Relaxed structures: La3Ni2O7

In La3Ni2O7, every Ni atom was replaced by Fe, Co, Pd or Pt. Each began in the structure of La3Ni2O7, and the atoms and the lattice relaxed within its symmetry.

La3Ni2O7 (I4/mmm), spin-polarized, unstable to distortion according to a learned potential, relaxed in r2SCAN:
{"group": "I4/mmm", "cell": {"a": 3.84, "c": 20.271}, "sites": [["La", "2a", 0, 0, 0], ["La", "4e", 0, 0, 0.1788], ["Ni", "4e", 0, 0, 0.402], ["O", "2b", 0, 0, 0.5], ["O", "4e", 0, 0, 0.2963], ["O", "8g", 0, 0.5, 0.0972]]}

La3Ni2O7 (I4/mmm), spin-polarized, unstable to distortion according to a learned potential, relaxed in PBEsol (doubtful):
{"group": "I4/mmm", "cell": {"a": 3.796, "c": 19.971}, "sites": [["La", "2a", 0, 0, 0], ["La", "4e", 0, 0, 0.1782], ["Ni", "4e", 0, 0, 0.4028], ["O", "2b", 0, 0, 0.5], ["O", "4e", 0, 0, 0.2967], ["O", "8g", 0, 0.5, 0.0959]]}

La3Ni2O7 (I4/mmm), spin-polarized, unstable to distortion according to a learned potential, relaxed in r2SCAN+rVV10:
{"group": "I4/mmm", "cell": {"a": 3.828, "c": 20.203}, "sites": [["La", "2a", 0, 0, 0], ["La", "4e", 0, 0, 0.1787], ["Ni", "4e", 0, 0, 0.4019], ["O", "2b", 0, 0, 0.5], ["O", "4e", 0, 0, 0.2965], ["O", "8g", 0, 0.5, 0.0971]]}

La3Fe2O7 (I4/mmm), spin-polarized, unstable to distortion according to a learned potential, relaxed in PBEsol (doubtful):
{"group": "I4/mmm", "cell": {"a": 3.78, "c": 20.335}, "sites": [["Fe", "4e", 0, 0, 0.4024], ["La", "2a", 0, 0, 0], ["La", "4e", 0, 0, 0.1797], ["O", "2b", 0, 0, 0.5], ["O", "4e", 0, 0, 0.2959], ["O", "8g", 0, 0.5, 0.0965]]}

La3Fe2O7 (I4/mmm), spin-polarized, unstable to distortion according to a learned potential, relaxed in r2SCAN+rVV10:
{"group": "I4/mmm", "cell": {"a": 3.874, "c": 20.609}, "sites": [["Fe", "4e", 0, 0, 0.4039], ["La", "2a", 0, 0, 0], ["La", "4e", 0, 0, 0.1807], ["O", "2b", 0, 0, 0.5], ["O", "4e", 0, 0, 0.2935], ["O", "8g", 0, 0.5, 0.0985]]}

La3Co2O7 (I4/mmm), spin-polarized, unstable to distortion according to a learned potential, relaxed in PBEsol:
{"group": "I4/mmm", "cell": {"a": 3.788, "c": 19.948}, "sites": [["Co", "4e", 0, 0, 0.402], ["La", "2a", 0, 0, 0], ["La", "4e", 0, 0, 0.1783], ["O", "2b", 0, 0, 0.5], ["O", "4e", 0, 0, 0.2974], ["O", "8g", 0, 0.5, 0.0959]]}

La3Co2O7 (I4/mmm), spin-polarized, unstable to distortion according to a learned potential, relaxed in r2SCAN+rVV10 (doubtful):
{"group": "I4/mmm", "cell": {"a": 3.816, "c": 19.856}, "sites": [["Co", "4e", 0, 0, 0.4022], ["La", "2a", 0, 0, 0], ["La", "4e", 0, 0, 0.178], ["O", "2b", 0, 0, 0.5], ["O", "4e", 0, 0, 0.2992], ["O", "8g", 0, 0.5, 0.0963]]}

La3Pd2O7 (I4/mmm), unstable to distortion according to a learned potential, relaxed in PBEsol:
{"group": "I4/mmm", "cell": {"a": 3.993, "c": 20.279}, "sites": [["La", "2a", 0, 0, 0], ["La", "4e", 0, 0, 0.1782], ["O", "2b", 0, 0, 0.5], ["O", "4e", 0, 0, 0.2881], ["O", "8g", 0, 0.5, 0.0954], ["Pd", "4e", 0, 0, 0.398]]}

La3Pd2O7 (I4/mmm), unstable to distortion according to a learned potential, relaxed in r2SCAN+rVV10:
{"group": "I4/mmm", "cell": {"a": 3.998, "c": 20.51}, "sites": [["La", "2a", 0, 0, 0], ["La", "4e", 0, 0, 0.1788], ["O", "2b", 0, 0, 0.5], ["O", "4e", 0, 0, 0.2879], ["O", "8g", 0, 0.5, 0.0954], ["Pd", "4e", 0, 0, 0.3989]]}

La3Pt2O7 (I4/mmm), unstable to distortion according to a learned potential, relaxed in PBEsol:
{"group": "I4/mmm", "cell": {"a": 4.0, "c": 20.704}, "sites": [["La", "2a", 0, 0, 0], ["La", "4e", 0, 0, 0.1784], ["O", "2b", 0, 0, 0.5], ["O", "4e", 0, 0, 0.2843], ["O", "8g", 0, 0.5, 0.0916], ["Pt", "4e", 0, 0, 0.3965]]}

La3Pt2O7 (I4/mmm), unstable to distortion according to a learned potential, relaxed in r2SCAN+rVV10:
{"group": "I4/mmm", "cell": {"a": 4.013, "c": 20.863}, "sites": [["La", "2a", 0, 0, 0], ["La", "4e", 0, 0, 0.1788], ["O", "2b", 0, 0, 0.5], ["O", "4e", 0, 0, 0.2843], ["O", "8g", 0, 0.5, 0.092], ["Pt", "4e", 0, 0, 0.3974]]}

La3Pt2O7 (I4/mmm), held on the lattice of La3Ni2O7, relaxed in r2SCAN:
{"group": "I4/mmm", "cell": {"a": 3.839, "c": 20.27}, "sites": [["La", "2a", 0, 0, 0], ["La", "4e", 0, 0, 0.1797], ["O", "2b", 0, 0, 0.5], ["O", "4e", 0, 0, 0.2855], ["O", "8g", 0, 0.5, 0.0889], ["Pt", "4e", 0, 0, 0.3963]]}

La3Pt2O7 (I4/mmm), held on the lattice of La3Ni2O7, relaxed in PBEsol:
{"group": "I4/mmm", "cell": {"a": 3.796, "c": 19.971}, "sites": [["La", "2a", 0, 0, 0], ["La", "4e", 0, 0, 0.1793], ["O", "2b", 0, 0, 0.5], ["O", "4e", 0, 0, 0.2855], ["O", "8g", 0, 0.5, 0.0878], ["Pt", "4e", 0, 0, 0.3952]]}

La3Pt2O7 (I4/mmm), held on the lattice of La3Ni2O7, relaxed in r2SCAN+rVV10:
{"group": "I4/mmm", "cell": {"a": 3.828, "c": 20.203}, "sites": [["La", "2a", 0, 0, 0], ["La", "4e", 0, 0, 0.1797], ["O", "2b", 0, 0, 0.5], ["O", "4e", 0, 0, 0.2856], ["O", "8g", 0, 0.5, 0.0886], ["Pt", "4e", 0, 0, 0.3961]]}
